Relaxed structures: Bi5SbSe3Te3

In Bi5SbSe3Te3, every Sb atom was replaced by P or As. Each began in the structure of Bi5SbSe3Te3, and the atoms and the lattice relaxed within its symmetry.

Bi5SbSe3Te3 (P3m1), relaxed in rVV10 (our DFT code):
{"group": "P3m1", "cell": {"a": 4.394, "c": 23.862}, "sites": [["Bi", "1a", 0, 0, 0.123], ["Bi", "1a", 0, 0, 0.8773], ["Bi", "1b", "1/3", "2/3", 0.2801], ["Bi", "1c", "2/3", "1/3", 0.4683], ["Bi", "1c", "2/3", "1/3", 0.7206], ["Sb", "1b", "1/3", "2/3", 0.5369], ["Se", "1b", "1/3", "2/3", 0.7992], ["Se", "1c", "2/3", "1/3", 0.2038], ["Se", "1c", "2/3", "1/3", 0.9403], ["Te", "1a", 0, 0, 0.3559], ["Te", "1a", 0, 0, 0.6457], ["Te", "1b", "1/3", "2/3", 0.0491]]}

Bi5SbSe3Te3 (P3m1), relaxed in LDA (VASP):
{"group": "P3m1", "cell": {"a": 4.276, "c": 22.85}, "sites": [["Bi", "1a", 0, 0, 0.1229], ["Bi", "1a", 0, 0, 0.877], ["Bi", "1b", "1/3", "2/3", 0.2807], ["Bi", "1c", "2/3", "1/3", 0.4679], ["Bi", "1c", "2/3", "1/3", 0.7197], ["Sb", "1b", "1/3", "2/3", 0.5395], ["Se", "1b", "1/3", "2/3", 0.7987], ["Se", "1c", "2/3", "1/3", 0.204], ["Se", "1c", "2/3", "1/3", 0.9422], ["Te", "1a", 0, 0, 0.3592], ["Te", "1a", 0, 0, 0.642], ["Te", "1b", "1/3", "2/3", 0.0463]]}

Bi5AsSe3Te3 (P3m1), relaxed in rVV10 (our DFT code):
{"group": "P3m1", "cell": {"a": 4.345, "c": 23.687}, "sites": [["As", "1b", "1/3", "2/3", 0.536], ["Bi", "1a", 0, 0, 0.1246], ["Bi", "1a", 0, 0, 0.874], ["Bi", "1b", "1/3", "2/3", 0.2848], ["Bi", "1c", "2/3", "1/3", 0.4753], ["Bi", "1c", "2/3", "1/3", 0.7138], ["Se", "1b", "1/3", "2/3", 0.7954], ["Se", "1c", "2/3", "1/3", 0.2074], ["Se", "1c", "2/3", "1/3", 0.9391], ["Te", "1a", 0, 0, 0.3623], ["Te", "1a", 0, 0, 0.6379], ["Te", "1b", "1/3", "2/3", 0.0492]]}

Bi5AsSe3Te3 (P3m1), relaxed in LDA (VASP):
{"group": "P3m1", "cell": {"a": 4.226, "c": 22.699}, "sites": [["As", "1b", "1/3", "2/3", 0.5384], ["Bi", "1a", 0, 0, 0.1245], ["Bi", "1a", 0, 0, 0.8737], ["Bi", "1b", "1/3", "2/3", 0.2859], ["Bi", "1c", "2/3", "1/3", 0.4755], ["Bi", "1c", "2/3", "1/3", 0.7123], ["Se", "1b", "1/3", "2/3", 0.7946], ["Se", "1c", "2/3", "1/3", 0.2078], ["Se", "1c", "2/3", "1/3", 0.9412], ["Te", "1a", 0, 0, 0.3662], ["Te", "1a", 0, 0, 0.6336], ["Te", "1b", "1/3", "2/3", 0.0464]]}

Bi5AsSe3Te3 (P3m1), relaxed in r2SCAN+rVV10 (our DFT code):
{"group": "P3m1", "cell": {"a": 4.251, "c": 23.778}, "sites": [["As", "1b", "1/3", "2/3", 0.5354], ["Bi", "1a", 0, 0, 0.1272], ["Bi", "1a", 0, 0, 0.8716], ["Bi", "1b", "1/3", "2/3", 0.2848], ["Bi", "1c", "2/3", "1/3", 0.4761], ["Bi", "1c", "2/3", "1/3", 0.714], ["Se", "1b", "1/3", "2/3", 0.7942], ["Se", "1c", "2/3", "1/3", 0.2084], ["Se", "1c", "2/3", "1/3", 0.9351], ["Te", "1a", 0, 0, 0.3608], ["Te", "1a", 0, 0, 0.6393], ["Te", "1b", "1/3", "2/3", 0.0531]]}
